Magnetic moments of V3NiAl2C (Fd-3m)

The starting structure is that of Ti3NiAl2C (Fd-3m), with Ti replaced by V.

VASP relaxed the atoms and the lattice in PBE, with PBE PAW potentials (C, Al, V_pv, Ni_pv), a 520 eV cutoff, Gaussian smearing of 0.1 eV and 4×4×4 k-points along the computed cell's own vectors. The spins are collinear and spin–orbit coupling is left out, so no moment has an orbital part. An atom's moment is the part within a sphere round it, so the atoms' moments needn't add up to the cell's.

Computing times, on virtual CPUs of a shared server
Method | k-points | Work | Runs | Total CPU time
PBE (VASP) | 4×4×4 | 1 cell of 28 atoms, relaxed | 2 | 41 min
A total includes any relaxation, mostly from another method's geometry, and further runs for band edges, spin states, other properties or references, whose cells and meshes can differ.

The PBE formation energy is against the pure elements, each relaxed by the same method, and has no fitted corrections. In a test on known compounds, such values lay typically 0.05 eV per atom from measured enthalpies, and over 0.18 in one case of ten. It doesn't show whether the crystal is stable against other compounds.

The crystal is cubic (Fd-3m). Its 28-atom cell in POSCAR format:
V3NiAl2C
1.0
0 5.5283 5.5283
5.5283 0 5.5283
5.5283 5.5283 0
C Al V Ni
4 8 12 4
Direct
0.125 0.625 0.125
0.125 0.125 0.625
0.625 0.125 0.125
0.125 0.125 0.125
0.4142 0.7573 0.4142
0.8358 0.8358 0.4927
0.4927 0.8358 0.8358
0.8358 0.8358 0.8358
0.7573 0.4142 0.4142
0.4142 0.4142 0.4142
0.4142 0.4142 0.7573
0.8358 0.4927 0.8358
0.4317 0.4317 0.0683
0.1817 0.8183 0.8183
0.8183 0.1817 0.1817
0.1817 0.1817 0.8183
0.1817 0.8183 0.1817
0.8183 0.1817 0.8183
0.0683 0.4317 0.0683
0.0683 0.4317 0.4317
0.4317 0.0683 0.0683
0.4317 0.0683 0.4317
0.8183 0.8183 0.1817
0.0683 0.0683 0.4317
0.625 0.125 0.625
0.625 0.625 0.125
0.125 0.625 0.625
0.625 0.625 0.625

Spin moments in μB, in the same order of atoms:
PBE: 0.00 0.00 0.00 0.00 0.00 0.00 0.00 0.00 0.00 0.00 0.00 0.00 0.00 0.00 0.00 0.00 0.00 0.00 0.00 0.00 0.00 0.00 0.00 0.00 0.00 0.00 0.00 0.00

Net spin moment of the 28-atom cell: PBE gives 0.00 μB
Formation energy: PBE gives −0.500 eV/atom
Volume: PBE gives 12.07 Å³ per atom

In PBE the state given has no atom with a moment of 0.1 μB or more, and no gap or one of under 0.1 eV. Its spins started with sizes of 2.5 μB on V and 1.5 μB on Ni. The crystal was relaxed from a start with parallel spins. No antiparallel start was tried, and one might keep its moments. The relaxation kept the symmetry of the atoms and their starting spins. Any distortions of under 0.02 Å were then averaged out.